Relaxed structures: Pt3Ag5

In Pt3Ag5, one Ag atom in 20 (site 2 of 3) was replaced by Mg or Cd. All runs used one cell of 32 atoms, in which the atoms and the lattice relaxed.

Pt3Ag5 (P4/mmm), relaxed in HSE06:
{"group": "P4/mmm", "cell": {"a": 2.802, "c": 16.868}, "sites": [["Ag", "1b", 0, 0, 0.5], ["Ag", "2g", 0, 0, 0.2407], ["Ag", "2h", 0.5, 0.5, 0.3702], ["Pt", "1a", 0, 0, 0], ["Pt", "2h", 0.5, 0.5, 0.1175]]}

Mg substituting for Ag (site 2 of 3) in Pt3Ag5 (P4/mmm), 1 in 20, relaxed in r2SCAN:
{"group": "I4mm", "cell": {"a": 5.639, "c": 33.004}, "sites": [["Ag", "2a", 0, 0, 0.25], ["Ag", "2a", 0, 0, 0.379], ["Ag", "2a", 0, 0, 0.6217], ["Ag", "2a", 0, 0, 0.7501], ["Ag", "2a", 0, 0, 0.8789], ["Ag", "4b", 0, 0.5, 0.1217], ["Ag", "4b", 0, 0.5, 0.2498], ["Ag", "4b", 0, 0.5, 0.3788], ["Ag", "8c", 0.2489, 0.2489, 0.1853], ["Ag", "8c", 0.2499, 0.2499, 0.3145], ["Mg", "2a", 0, 0, 0.1157], ["Pt", "2a", 0, 0, 0.0004], ["Pt", "2a", 0, 0, 0.4996], ["Pt", "4b", 0, 0.5, 0.0004], ["Pt", "8c", 0.2495, 0.2495, 0.9413], ["Pt", "8c", 0.2497, 0.2497, 0.0597]]}

Mg substituting for Ag (site 2 of 3) in Pt3Ag5 (P4/mmm), 1 in 20, relaxed in PBEsol:
{"group": "I4mm", "cell": {"a": 5.609, "c": 32.44}, "sites": [["Ag", "2a", 0, 0, 0.25], ["Ag", "2a", 0, 0, 0.3783], ["Ag", "2a", 0, 0, 0.6221], ["Ag", "2a", 0, 0, 0.7503], ["Ag", "2a", 0, 0, 0.8782], ["Ag", "4b", 0, 0.5, 0.1221], ["Ag", "4b", 0, 0.5, 0.2499], ["Ag", "4b", 0, 0.5, 0.3782], ["Ag", "8c", 0.2494, 0.2494, 0.1858], ["Ag", "8c", 0.2499, 0.2499, 0.3142], ["Mg", "2a", 0, 0, 0.1179], ["Pt", "2a", 0, 0, 0.0003], ["Pt", "2a", 0, 0, 0.4995], ["Pt", "4b", 0, 0.5, 0.0003], ["Pt", "8c", 0.2496, 0.2496, 0.0598], ["Pt", "8c", 0.2496, 0.2496, 0.9408]]}

Mg substituting for Ag (site 2 of 3) in Pt3Ag5 (P4/mmm), 1 in 20, relaxed in HSE06:
{"group": "I4mm", "cell": {"a": 5.612, "c": 33.588}, "sites": [["Ag", "2a", 0, 0, 0.25], ["Ag", "2a", 0, 0, 0.3798], ["Ag", "2a", 0, 0, 0.6211], ["Ag", "2a", 0, 0, 0.7501], ["Ag", "2a", 0, 0, 0.8797], ["Ag", "4b", 0, 0.5, 0.121], ["Ag", "4b", 0, 0.5, 0.2497], ["Ag", "4b", 0, 0.5, 0.3796], ["Ag", "8c", 0.249, 0.249, 0.185], ["Ag", "8c", 0.25, 0.25, 0.3148], ["Mg", "2a", 0, 0, 0.1142], ["Pt", "2a", 0, 0, 0.0005], ["Pt", "2a", 0, 0, 0.4997], ["Pt", "4b", 0, 0.5, 0.0005], ["Pt", "8c", 0.2496, 0.2496, 0.9414], ["Pt", "8c", 0.2498, 0.2498, 0.5597]]}

Cd substituting for Ag (site 2 of 3) in Pt3Ag5 (P4/mmm), 1 in 20, relaxed in r2SCAN:
{"group": "I4mm", "cell": {"a": 5.654, "c": 32.974}, "sites": [["Ag", "2a", 0, 0, 0.2504], ["Ag", "2a", 0, 0, 0.3789], ["Ag", "2a", 0, 0, 0.6214], ["Ag", "2a", 0, 0, 0.7503], ["Ag", "2a", 0, 0, 0.8789], ["Ag", "4b", 0, 0.5, 0.1214], ["Ag", "4b", 0, 0.5, 0.2502], ["Ag", "4b", 0, 0.5, 0.3788], ["Ag", "8c", 0.2498, 0.2498, 0.6859], ["Ag", "8c", 0.25, 0.25, 0.8146], ["Cd", "2a", 0, 0, 0.1194], ["Pt", "2a", 0, 0, 0.4995], ["Pt", "2a", 0, 0, 0.9999], ["Pt", "4b", 0, 0.5, 0.4998], ["Pt", "8c", 0.2491, 0.2491, 0.5587], ["Pt", "8c", 0.2499, 0.2499, 0.941]]}

Cd substituting for Ag (site 2 of 3) in Pt3Ag5 (P4/mmm), 1 in 20, relaxed in PBEsol:
{"group": "I4mm", "cell": {"a": 5.621, "c": 32.422}, "sites": [["Ag", "2a", 0, 0, 0.2504], ["Ag", "2a", 0, 0, 0.3782], ["Ag", "2a", 0, 0, 0.6219], ["Ag", "2a", 0, 0, 0.7504], ["Ag", "2a", 0, 0, 0.8782], ["Ag", "4b", 0, 0.5, 0.1218], ["Ag", "4b", 0, 0.5, 0.2503], ["Ag", "4b", 0, 0.5, 0.3782], ["Ag", "8c", 0.2495, 0.2495, 0.6863], ["Ag", "8c", 0.25, 0.25, 0.3143], ["Cd", "2a", 0, 0, 0.1207], ["Pt", "2a", 0, 0, 0.4995], ["Pt", "2a", 0, 0, 0.9998], ["Pt", "4b", 0, 0.5, 0.4997], ["Pt", "8c", 0.2492, 0.2492, 0.559], ["Pt", "8c", 0.2499, 0.2499, 0.9406]]}

Cd substituting for Ag (site 2 of 3) in Pt3Ag5 (P4/mmm), 1 in 20, relaxed in HSE06:
{"group": "I4mm", "cell": {"a": 5.621, "c": 33.625}, "sites": [["Ag", "2a", 0, 0, 0.2504], ["Ag", "2a", 0, 0, 0.3797], ["Ag", "2a", 0, 0, 0.6207], ["Ag", "2a", 0, 0, 0.7501], ["Ag", "2a", 0, 0, 0.8797], ["Ag", "4b", 0, 0.5, 0.1207], ["Ag", "4b", 0, 0.5, 0.2501], ["Ag", "4b", 0, 0.5, 0.3795], ["Ag", "8c", 0.2499, 0.2499, 0.815], ["Ag", "8c", 0.25, 0.25, 0.6855], ["Cd", "2a", 0, 0, 0.1183], ["Pt", "2a", 0, 0, 0.4997], ["Pt", "2a", 0, 0, 0.9999], ["Pt", "4b", 0, 0.5, 0.4998], ["Pt", "8c", 0.2489, 0.2489, 0.5588], ["Pt", "8c", 0.25, 0.25, 0.4411]]}
